Relaxed structures: Ag2NiGaF8

In Ag2NiGaF8, one Ag atom in 4 was replaced by Pd or Cd. All runs used one cell of 24 atoms, in which the atoms and the lattice relaxed.

Ag2NiGaF8 (Cmmm), spin-polarized, relaxed in HISS:
{"group": "Cmmm", "cell": {"a": 7.072, "b": 7.558, "c": 6.154}, "sites": [["Ag", "4k", 0, 0, 0.2423], ["F", "4g", 0.2262, 0, 0], ["F", "4h", 0.2311, 0, 0.5], ["F", "8n", 0, 0.3362, 0.266], ["Ga", "2c", 0, 0.5, 0.5], ["Ni", "2b", 0, 0.5, 0]]}

Ag2NiGaF8 (Cmmm), spin-polarized, relaxed in HSE06:
{"group": "Cmmm", "cell": {"a": 7.11, "b": 7.64, "c": 6.168}, "sites": [["Ag", "4k", 0, 0, 0.2422], ["F", "4g", 0.2272, 0, 0], ["F", "4h", 0.2309, 0, 0.5], ["F", "8n", 0, 0.3373, 0.2648], ["Ga", "2c", 0, 0.5, 0.5], ["Ni", "2b", 0, 0.5, 0]]}

Pd substituting for Ag in Ag2NiGaF8 (Cmmm), 1 in 4, spin-polarized, relaxed in r2SCAN:
24
Lattice="-4.8497 0 -5.2241 5.3264 0 -4.9447 -5.0881 -6.1531 -0.1397" pbc="T T T"
F -3.524 -6.031 -9.137
F -1.288 -1.635 -8.531
Ni -2.186 -6.132 -7.696
Ga -2.186 -3.093 -7.696
Ni -2.186 -0.014 -7.696
F -3.085 -1.635 -6.862
F -3.099 -4.523 -6.85
F 2 -1.597 -6.72
F -6.006 -6.145 -6.47
F -6.028 -3.133 -6.493
F -0.849 -6.031 -6.255
F -0.885 -3.135 -6.294
Ag -4.85 -4.67 -5.224
Ag -4.85 -1.577 -5.224
Pd 0.238 -4.6 -5.084
Ag 0.238 -1.461 -5.084
F -3.693 -6.145 -3.978
F -3.672 -3.133 -3.955
F 1.361 -3.135 -3.875
F -6.601 -4.523 -3.599
F -1.464 -4.562 -3.504
F -1.523 -1.597 -3.449
Ga -2.425 -3.071 -2.612
F -3.386 -4.562 -1.72

Pd substituting for Ag in Ag2NiGaF8 (Cmmm), 1 in 4, spin-polarized, relaxed in PBEsol:
24
Lattice="-4.859 0 -5.2341 5.3356 0 -4.9532 -5.0973 -6.1 -0.1404" pbc="T T T"
F -3.514 -5.97 -9.135
F -1.289 -1.589 -8.548
Ni -2.191 -6.072 -7.711
Ga -2.191 -3.065 -7.711
Ni -2.191 -0.012 -7.711
F -3.111 -4.503 -6.857
F -3.093 -1.589 -6.874
F 2 -1.551 -6.729
F -6.041 -3.097 -6.508
F -0.944 -0.003 -6.367
F -0.869 -5.97 -6.286
F -0.888 -3.116 -6.307
Ag -4.859 -4.643 -5.234
Ag -4.859 -1.556 -5.234
Pd 0.238 -4.578 -5.094
Ag 0.238 -1.442 -5.094
F -3.677 -3.097 -3.96
F 1.365 -3.116 -3.88
F 1.421 -0.003 -3.82
F -6.607 -4.503 -3.611
F -1.473 -4.565 -3.505
F -1.524 -1.551 -3.458
Ga -2.429 -3.043 -2.617
F -3.386 -4.565 -1.729

Pd substituting for Ag in Ag2NiGaF8 (Cmmm), 1 in 4, spin-polarized, relaxed in HSE06:
24
Lattice="-4.7986 0 -5.169 5.4284 0 -5.0394 -5.1135 -6.2872 -0.0648" pbc="T T T"
F -3.411 -6.125 -9.118
F -1.2 -1.671 -8.51
Ni -2.084 -6.263 -7.689
Ga -2.084 -3.163 -7.689
F -2.969 -1.671 -6.868
F -3.002 -4.609 -6.837
F 2.144 -1.706 -6.802
F -5.912 -3.308 -6.369
F -5.87 -6.119 -6.323
F -0.757 -6.125 -6.259
F -0.8 -3.259 -6.305
Ag -4.799 -4.731 -5.169
Ag -4.799 -1.568 -5.169
Pd 0.315 -4.703 -5.104
Ag 0.315 -1.577 -5.104
F -3.727 -6.119 -4.015
F -3.685 -3.308 -3.969
F 1.43 -3.259 -3.903
F -6.595 -4.609 -3.501
F -1.436 -4.626 -3.479
F -1.514 -1.706 -3.406
Ni -2.399 -6.284 -2.585
Ga -2.399 -3.171 -2.585
F -3.363 -4.626 -1.69

Cd substituting for Ag in Ag2NiGaF8 (Cmmm), 1 in 4, spin-polarized, relaxed in r2SCAN:
24
Lattice="-4.8631 0 -5.2385 5.3684 0 -4.9837 -5.1158 -6.1666 -0.1274" pbc="T T T"
F -3.519 -6.111 -9.174
F -1.279 -1.629 -8.566
Ni -2.179 -6.15 -7.73
Ga -2.179 -3.088 -7.73
Ni -2.179 -0.008 -7.73
F -3.09 -4.526 -6.884
F -3.079 -1.629 -6.895
F 2.028 -1.616 -6.759
F -6.024 -6.143 -6.489
F -6.04 -3.135 -6.506
F -0.839 -6.111 -6.287
F -0.879 -3.126 -6.33
Ag -4.863 -4.677 -5.238
Ag -4.863 -1.606 -5.238
Cd 0.253 -4.616 -5.111
Ag 0.253 -1.441 -5.111
F -3.702 -6.143 -3.988
F -3.687 -3.135 -3.971
F 1.385 -3.126 -3.892
F -6.636 -4.526 -3.593
F -1.483 -4.552 -3.5
F -1.523 -1.616 -3.463
Ga -2.432 -3.072 -2.619
F -3.38 -4.552 -1.739

Cd substituting for Ag in Ag2NiGaF8 (Cmmm), 1 in 4, spin-polarized, relaxed in PBEsol:
24
Lattice="-4.8765 0 -5.2529 5.3777 0 -4.9923 -5.1271 -6.1302 -0.1303" pbc="T T T"
F -3.519 -6.066 -9.183
F -1.286 -1.592 -8.586
Ni -2.188 -6.112 -7.749
Ga -2.188 -3.07 -7.749
Ni -2.188 -0.01 -7.749
F -3.103 -4.514 -6.899
F -3.089 -1.592 -6.912
F 2.027 -1.575 -6.771
F -6.063 -6.119 -6.531
F -6.063 -3.119 -6.531
F -0.856 -6.066 -6.315
F -0.881 -3.107 -6.341
Ag -4.876 -4.659 -5.253
Ag -4.876 -1.61 -5.253
Cd 0.251 -4.602 -5.123
Ag 0.251 -1.412 -5.123
F -3.69 -6.119 -3.974
F -3.69 -3.119 -3.974
F 1.382 -3.107 -3.904
F -6.649 -4.514 -3.607
F -1.492 -4.558 -3.504
F -1.525 -1.575 -3.474
Ga -2.438 -3.051 -2.626
F -3.384 -4.558 -1.748

Cd substituting for Ag in Ag2NiGaF8 (Cmmm), 1 in 4, spin-polarized, relaxed in HISS:
24
Lattice="-4.7879 0 -5.1575 5.4273 0 -5.0384 -5.1076 -6.2894 -0.0596" pbc="T T T"
F -3.386 -6.175 -9.09
F -1.192 -1.665 -8.496
Ni -2.074 -6.277 -7.677
Ga -2.074 -3.15 -7.677
F -2.957 -1.665 -6.857
F -2.99 -4.596 -6.827
F 2.147 -1.731 -6.794
F -5.897 -3.315 -6.352
F -0.762 -6.175 -6.263
F -5.851 -6.108 -6.303
F -0.803 -3.238 -6.307
Ag -4.788 -4.717 -5.158
Ag -4.788 -1.588 -5.158
Cd 0.32 -4.707 -5.098
Ag 0.32 -1.561 -5.098
F -3.725 -6.108 -4.012
F -3.679 -3.315 -3.963
F 1.442 -3.238 -3.889
F -6.586 -4.596 -3.488
F -1.447 -4.615 -3.458
F -1.508 -1.731 -3.402
Ni -2.394 -6.282 -2.579
Ga -2.394 -3.175 -2.579
F -3.341 -4.615 -1.7

Cd substituting for Ag in Ag2NiGaF8 (Cmmm), 1 in 4, spin-polarized, relaxed in HSE06:
24
Lattice="-4.8154 0 -5.1872 5.4807 0 -5.0879 -5.1481 -6.3011 -0.0496" pbc="T T T"
F -3.396 -6.189 -9.154
F -1.189 -1.66 -8.554
Ni -2.075 -6.284 -7.731
Ga -2.075 -3.156 -7.731
F -2.993 -4.607 -6.879
F -2.962 -1.66 -6.908
F 2.181 -1.729 -6.854
F -5.93 -3.316 -6.388
F -0.793 -3.241 -6.351
F -0.755 -6.189 -6.309
F -5.887 -6.125 -6.342
Ag -4.815 -4.734 -5.187
Ag -4.815 -1.592 -5.187
Cd 0.333 -4.72 -5.138
Ag 0.333 -1.564 -5.138
F -3.744 -6.125 -4.033
F -3.701 -3.316 -3.987
F 1.459 -3.241 -3.925
F -6.638 -4.607 -3.495
F -1.458 -4.631 -3.475
F -1.516 -1.729 -3.421
Ni -2.408 -6.292 -2.594
Ga -2.408 -3.18 -2.594
F -3.357 -4.631 -1.712
